Relaxed structures: Cu10Sn3

In Cu10Sn3, one Cu atom in 20 (site 2 of 4) was replaced by Ni, Ag or Au. All runs used one cell of 26 atoms, in which the atoms and the lattice relaxed.

Cu10Sn3 (P63/m), relaxed in r2SCAN+rVV10:
{"group": "P6_3/m", "cell": {"a": 7.238, "c": 7.832}, "sites": [["Cu", "2b", 0, 0, 0], ["Cu", "2c", "1/3", "2/3", 0.25], ["Cu", "4f", "1/3", "2/3", 0.5773], ["Cu", "12i", 0.0278, 0.3573, 0.0838], ["Sn", "6h", 0.0227, 0.3167, 0.75]]}

Cu10Sn3 (P63/m), relaxed in HSEsol:
{"group": "P6_3/m", "cell": {"a": 7.263, "c": 7.807}, "sites": [["Cu", "2b", 0, 0, 0], ["Cu", "2c", "1/3", "2/3", 0.25], ["Cu", "4f", "1/3", "2/3", 0.5801], ["Cu", "12i", 0.0262, 0.3558, 0.0842], ["Sn", "6h", 0.0203, 0.3168, 0.75]]}

Ni substituting for Cu (site 2 of 4) in Cu10Sn3 (P63/m), 1 in 20, relaxed in r2SCAN:
{"group": "P3", "cell": {"a": 7.245, "c": 7.888}, "sites": [["Cu", "1a", 0, 0, 0.4722], ["Cu", "1a", 0, 0, 0.9801], ["Cu", "1b", "1/3", "2/3", 0.4102], ["Cu", "1b", "1/3", "2/3", 0.7367], ["Cu", "1c", "2/3", "1/3", 0.2318], ["Cu", "1c", "2/3", "1/3", 0.5579], ["Cu", "1c", "2/3", "1/3", 0.9043], ["Cu", "3d", 0.0274, 0.3552, 0.5644], ["Cu", "3d", 0.0297, 0.359, 0.8973], ["Cu", "3d", 0.3566, 0.3264, 0.3971], ["Cu", "3d", 0.3568, 0.3278, 0.0647], ["Ni", "1b", "1/3", "2/3", 0.0713], ["Sn", "3d", 0.0277, 0.3254, 0.229], ["Sn", "3d", 0.3177, 0.2945, 0.7313]]}

Ni substituting for Cu (site 2 of 4) in Cu10Sn3 (P63/m), 1 in 20, relaxed in PBEsol:
{"group": "P3", "cell": {"a": 7.203, "c": 7.866}, "sites": [["Cu", "1a", 0, 0, 0.473], ["Cu", "1a", 0, 0, 0.9811], ["Cu", "1b", "1/3", "2/3", 0.4091], ["Cu", "1b", "1/3", "2/3", 0.7356], ["Cu", "1c", "2/3", "1/3", 0.232], ["Cu", "1c", "2/3", "1/3", 0.5586], ["Cu", "1c", "2/3", "1/3", 0.9037], ["Cu", "3d", 0.0283, 0.3565, 0.5639], ["Cu", "3d", 0.0306, 0.3603, 0.8977], ["Cu", "3d", 0.3578, 0.3267, 0.3977], ["Cu", "3d", 0.3582, 0.3283, 0.0645], ["Ni", "1b", "1/3", "2/3", 0.0702], ["Sn", "3d", 0.0284, 0.3232, 0.229], ["Sn", "3d", 0.3155, 0.2914, 0.7314]]}

Ni substituting for Cu (site 2 of 4) in Cu10Sn3 (P63/m), 1 in 20, relaxed in r2SCAN+rVV10:
{"group": "P3", "cell": {"a": 7.211, "c": 7.855}, "sites": [["Cu", "1a", 0, 0, 0.473], ["Cu", "1a", 0, 0, 0.9806], ["Cu", "1b", "1/3", "2/3", 0.4098], ["Cu", "1b", "1/3", "2/3", 0.7366], ["Cu", "1c", "2/3", "1/3", 0.2317], ["Cu", "1c", "2/3", "1/3", 0.5582], ["Cu", "1c", "2/3", "1/3", 0.9038], ["Cu", "3d", 0.0274, 0.3556, 0.5644], ["Cu", "3d", 0.0296, 0.3591, 0.8974], ["Cu", "3d", 0.3568, 0.3267, 0.3971], ["Cu", "3d", 0.3571, 0.328, 0.0646], ["Ni", "1b", "1/3", "2/3", 0.0712], ["Sn", "3d", 0.0276, 0.3245, 0.2291], ["Sn", "3d", 0.3171, 0.2938, 0.7312]]}

Ni substituting for Cu (site 2 of 4) in Cu10Sn3 (P63/m), 1 in 20, relaxed in HSE06:
{"group": "P3", "cell": {"a": 7.33, "c": 7.93}, "sites": [["Cu", "1a", 0, 0, 0.4666], ["Cu", "1a", 0, 0, 0.9816], ["Cu", "1b", "1/3", "2/3", 0.4108], ["Cu", "1b", "1/3", "2/3", 0.74], ["Cu", "1c", "2/3", "1/3", 0.2308], ["Cu", "1c", "2/3", "1/3", 0.5609], ["Cu", "1c", "2/3", "1/3", 0.9], ["Cu", "3d", 0.025, 0.3528, 0.5648], ["Cu", "3d", 0.0281, 0.3575, 0.8971], ["Cu", "3d", 0.3554, 0.3289, 0.0643], ["Cu", "3d", 0.3558, 0.3267, 0.3959], ["Ni", "1b", "1/3", "2/3", 0.0815], ["Sn", "3d", 0.0263, 0.3269, 0.2284], ["Sn", "3d", 0.3164, 0.2963, 0.7306]]}

Ni substituting for Cu (site 2 of 4) in Cu10Sn3 (P63/m), 1 in 20, relaxed in HSEsol:
{"group": "P3", "cell": {"a": 7.233, "c": 7.827}, "sites": [["Cu", "1a", 0, 0, 0.469], ["Cu", "1a", 0, 0, 0.9817], ["Cu", "1b", "1/3", "2/3", 0.4103], ["Cu", "1b", "1/3", "2/3", 0.7396], ["Cu", "1c", "2/3", "1/3", 0.2309], ["Cu", "1c", "2/3", "1/3", 0.5605], ["Cu", "1c", "2/3", "1/3", 0.9004], ["Cu", "3d", 0.0252, 0.3534, 0.5647], ["Cu", "3d", 0.028, 0.3576, 0.897], ["Cu", "3d", 0.3557, 0.329, 0.0643], ["Cu", "3d", 0.3559, 0.3271, 0.396], ["Ni", "1b", "1/3", "2/3", 0.0801], ["Sn", "3d", 0.0261, 0.3255, 0.2285], ["Sn", "3d", 0.3161, 0.2957, 0.7306]]}

Ag substituting for Cu (site 2 of 4) in Cu10Sn3 (P63/m), 1 in 20, relaxed in r2SCAN:
{"group": "P3", "cell": {"a": 7.327, "c": 7.894}, "sites": [["Ag", "1b", "1/3", "2/3", 0.058], ["Cu", "1a", 0, 0, 0.4837], ["Cu", "1a", 0, 0, 0.9829], ["Cu", "1b", "1/3", "2/3", 0.4072], ["Cu", "1b", "1/3", "2/3", 0.7237], ["Cu", "1c", "2/3", "1/3", 0.2325], ["Cu", "1c", "2/3", "1/3", 0.5575], ["Cu", "1c", "2/3", "1/3", 0.9016], ["Cu", "3d", 0.018, 0.3472, 0.8947], ["Cu", "3d", 0.0259, 0.3558, 0.5663], ["Cu", "3d", 0.3589, 0.3331, 0.3978], ["Cu", "3d", 0.3594, 0.3199, 0.0645], ["Sn", "3d", 0.0187, 0.3089, 0.2354], ["Sn", "3d", 0.3179, 0.2981, 0.7309]]}

Ag substituting for Cu (site 2 of 4) in Cu10Sn3 (P63/m), 1 in 20, relaxed in PBEsol:
{"group": "P3", "cell": {"a": 7.283, "c": 7.867}, "sites": [["Ag", "1b", "1/3", "2/3", 0.0606], ["Cu", "1a", 0, 0, 0.4842], ["Cu", "1a", 0, 0, 0.9813], ["Cu", "1b", "1/3", "2/3", 0.4081], ["Cu", "1b", "1/3", "2/3", 0.7257], ["Cu", "1c", "2/3", "1/3", 0.2321], ["Cu", "1c", "2/3", "1/3", 0.5578], ["Cu", "1c", "2/3", "1/3", 0.9006], ["Cu", "3d", 0.0195, 0.3495, 0.8953], ["Cu", "3d", 0.0268, 0.3574, 0.5658], ["Cu", "3d", 0.3603, 0.3335, 0.398], ["Cu", "3d", 0.3604, 0.3204, 0.0636], ["Sn", "3d", 0.0199, 0.3065, 0.2351], ["Sn", "3d", 0.3152, 0.2946, 0.7306]]}

Ag substituting for Cu (site 2 of 4) in Cu10Sn3 (P63/m), 1 in 20, relaxed in r2SCAN+rVV10:
{"group": "P3", "cell": {"a": 7.293, "c": 7.86}, "sites": [["Ag", "1b", "1/3", "2/3", 0.0587], ["Cu", "1a", 0, 0, 0.4839], ["Cu", "1a", 0, 0, 0.9824], ["Cu", "1b", "1/3", "2/3", 0.4072], ["Cu", "1b", "1/3", "2/3", 0.7241], ["Cu", "1c", "2/3", "1/3", 0.2325], ["Cu", "1c", "2/3", "1/3", 0.5579], ["Cu", "1c", "2/3", "1/3", 0.9011], ["Cu", "3d", 0.0183, 0.3478, 0.8949], ["Cu", "3d", 0.0258, 0.3561, 0.5662], ["Cu", "3d", 0.3591, 0.3334, 0.3978], ["Cu", "3d", 0.3596, 0.3203, 0.0643], ["Sn", "3d", 0.0188, 0.3082, 0.2353], ["Sn", "3d", 0.3171, 0.2973, 0.7308]]}

Ag substituting for Cu (site 2 of 4) in Cu10Sn3 (P63/m), 1 in 20, relaxed in HSE06:
{"group": "P3", "cell": {"a": 7.42, "c": 7.932}, "sites": [["Ag", "1b", "1/3", "2/3", 0.0603], ["Cu", "1a", 0, 0, 0.4839], ["Cu", "1a", 0, 0, 0.9815], ["Cu", "1b", "1/3", "2/3", 0.4042], ["Cu", "1b", "1/3", "2/3", 0.7241], ["Cu", "1c", "2/3", "1/3", 0.2326], ["Cu", "1c", "2/3", "1/3", 0.5612], ["Cu", "1c", "2/3", "1/3", 0.8977], ["Cu", "3d", 0.0175, 0.347, 0.8947], ["Cu", "3d", 0.0246, 0.3547, 0.5667], ["Cu", "3d", 0.3568, 0.3327, 0.3973], ["Cu", "3d", 0.3577, 0.3207, 0.0652], ["Sn", "3d", 0.0164, 0.3095, 0.235], ["Sn", "3d", 0.3171, 0.2994, 0.7311]]}

Ag substituting for Cu (site 2 of 4) in Cu10Sn3 (P63/m), 1 in 20, relaxed in HSEsol:
{"group": "P3", "cell": {"a": 7.315, "c": 7.838}, "sites": [["Ag", "1b", "1/3", "2/3", 0.0604], ["Cu", "1a", 0, 0, 0.4843], ["Cu", "1a", 0, 0, 0.9817], ["Cu", "1b", "1/3", "2/3", 0.4048], ["Cu", "1b", "1/3", "2/3", 0.7243], ["Cu", "1c", "2/3", "1/3", 0.2324], ["Cu", "1c", "2/3", "1/3", 0.5605], ["Cu", "1c", "2/3", "1/3", 0.8981], ["Cu", "3d", 0.0177, 0.3474, 0.8949], ["Cu", "3d", 0.0247, 0.355, 0.5665], ["Cu", "3d", 0.357, 0.3328, 0.3976], ["Cu", "3d", 0.3581, 0.3209, 0.0649], ["Sn", "3d", 0.0167, 0.3089, 0.235], ["Sn", "3d", 0.3167, 0.2987, 0.731]]}

Au substituting for Cu (site 2 of 4) in Cu10Sn3 (P63/m), 1 in 20, relaxed in r2SCAN:
{"group": "P3", "cell": {"a": 7.324, "c": 7.916}, "sites": [["Au", "1b", "1/3", "2/3", 0.0604], ["Cu", "1a", 0, 0, 0.4853], ["Cu", "1a", 0, 0, 0.9841], ["Cu", "1b", "1/3", "2/3", 0.4092], ["Cu", "1b", "1/3", "2/3", 0.7254], ["Cu", "1c", "2/3", "1/3", 0.2313], ["Cu", "1c", "2/3", "1/3", 0.5563], ["Cu", "1c", "2/3", "1/3", 0.9003], ["Cu", "3d", 0.0188, 0.3475, 0.8945], ["Cu", "3d", 0.0267, 0.3569, 0.5662], ["Cu", "3d", 0.3591, 0.3187, 0.0634], ["Cu", "3d", 0.3595, 0.3331, 0.398], ["Sn", "3d", 0.019, 0.3081, 0.236], ["Sn", "3d", 0.3173, 0.2961, 0.7297]]}

Au substituting for Cu (site 2 of 4) in Cu10Sn3 (P63/m), 1 in 20, relaxed in PBEsol:
{"group": "P3", "cell": {"a": 7.282, "c": 7.888}, "sites": [["Au", "1b", "1/3", "2/3", 0.0613], ["Cu", "1a", 0, 0, 0.4856], ["Cu", "1a", 0, 0, 0.9823], ["Cu", "1b", "1/3", "2/3", 0.4088], ["Cu", "1b", "1/3", "2/3", 0.7261], ["Cu", "1c", "2/3", "1/3", 0.2316], ["Cu", "1c", "2/3", "1/3", 0.557], ["Cu", "1c", "2/3", "1/3", 0.8997], ["Cu", "3d", 0.0198, 0.3494, 0.895], ["Cu", "3d", 0.0274, 0.3581, 0.5657], ["Cu", "3d", 0.3603, 0.3193, 0.063], ["Cu", "3d", 0.3607, 0.3335, 0.3984], ["Sn", "3d", 0.02, 0.3056, 0.2359], ["Sn", "3d", 0.3147, 0.2931, 0.7298]]}

Au substituting for Cu (site 2 of 4) in Cu10Sn3 (P63/m), 1 in 20, relaxed in r2SCAN+rVV10:
{"group": "P3", "cell": {"a": 7.29, "c": 7.881}, "sites": [["Au", "1b", "1/3", "2/3", 0.0609], ["Cu", "1a", 0, 0, 0.4853], ["Cu", "1a", 0, 0, 0.9835], ["Cu", "1b", "1/3", "2/3", 0.4091], ["Cu", "1b", "1/3", "2/3", 0.7255], ["Cu", "1c", "2/3", "1/3", 0.2314], ["Cu", "1c", "2/3", "1/3", 0.5568], ["Cu", "1c", "2/3", "1/3", 0.8998], ["Cu", "3d", 0.0189, 0.348, 0.8946], ["Cu", "3d", 0.0265, 0.357, 0.5661], ["Cu", "3d", 0.3594, 0.3191, 0.0634], ["Cu", "3d", 0.3596, 0.3334, 0.398], ["Sn", "3d", 0.019, 0.3073, 0.236], ["Sn", "3d", 0.3165, 0.2954, 0.7297]]}

Au substituting for Cu (site 2 of 4) in Cu10Sn3 (P63/m), 1 in 20, relaxed in HSE06:
{"group": "P3", "cell": {"a": 7.41, "c": 7.955}, "sites": [["Au", "1b", "1/3", "2/3", 0.0642], ["Cu", "1a", 0, 0, 0.4855], ["Cu", "1a", 0, 0, 0.983], ["Cu", "1b", "1/3", "2/3", 0.4077], ["Cu", "1b", "1/3", "2/3", 0.7273], ["Cu", "1c", "2/3", "1/3", 0.231], ["Cu", "1c", "2/3", "1/3", 0.5595], ["Cu", "1c", "2/3", "1/3", 0.8961], ["Cu", "3d", 0.019, 0.3482, 0.8946], ["Cu", "3d", 0.0254, 0.3558, 0.5664], ["Cu", "3d", 0.3574, 0.3327, 0.3974], ["Cu", "3d", 0.3575, 0.3201, 0.0638], ["Sn", "3d", 0.0168, 0.3089, 0.2352], ["Sn", "3d", 0.3163, 0.2971, 0.7297]]}

Au substituting for Cu (site 2 of 4) in Cu10Sn3 (P63/m), 1 in 20, relaxed in HSEsol:
{"group": "P3", "cell": {"a": 7.309, "c": 7.857}, "sites": [["Au", "1b", "1/3", "2/3", 0.064], ["Cu", "1a", 0, 0, 0.4851], ["Cu", "1a", 0, 0, 0.9824], ["Cu", "1b", "1/3", "2/3", 0.4081], ["Cu", "1b", "1/3", "2/3", 0.727], ["Cu", "1c", "2/3", "1/3", 0.2312], ["Cu", "1c", "2/3", "1/3", 0.5592], ["Cu", "1c", "2/3", "1/3", 0.8965], ["Cu", "3d", 0.0189, 0.3482, 0.8948], ["Cu", "3d", 0.0254, 0.3559, 0.5662], ["Cu", "3d", 0.3576, 0.3329, 0.3976], ["Cu", "3d", 0.3579, 0.32, 0.0636], ["Sn", "3d", 0.0169, 0.3079, 0.2354], ["Sn", "3d", 0.3157, 0.2965, 0.7298]]}
